Relaxed structures: MoSeTe

Sheets with different numbers of (0001) layers were taken from layered MoSeTe, stacked as in the bulk. Each sheet stands free in vacuum, and its atoms and in-plane lattice relaxed.

MoSeTe (P63mc), relaxed in LDA (CP2K):
{"group": "P6_3mc", "cell": {"a": 3.39, "c": 13.293}, "sites": [["Mo", "2b", "1/3", "2/3", 0.7502], ["Se", "2b", "1/3", "2/3", 0.3702], ["Te", "2b", "1/3", "2/3", 0.1101]]}

A sheet of MoSeTe (P63mc), 1 layer, relaxed in LDA (CP2K):
3
Lattice="3.3845 0 0 -1.6922 2.931 0 0 0 16.4968" pbc="T T F"
Se 1.692 1 6.52
Mo 0 1.977 8.12
Te 1.692 1 9.978

A sheet of MoSeTe (P63mc), 2 layers, relaxed in LDA (CP2K):
6
Lattice="3.387 0 0 -1.6935 2.9333 0 0 0 23.2446" pbc="T T F"
Se 1.694 1.001 6.565
Mo 0 1.979 8.164
Te 1.694 1.001 10.023
Se 0 1.979 13.223
Mo 1.694 1.001 14.824
Te 0 1.979 16.68
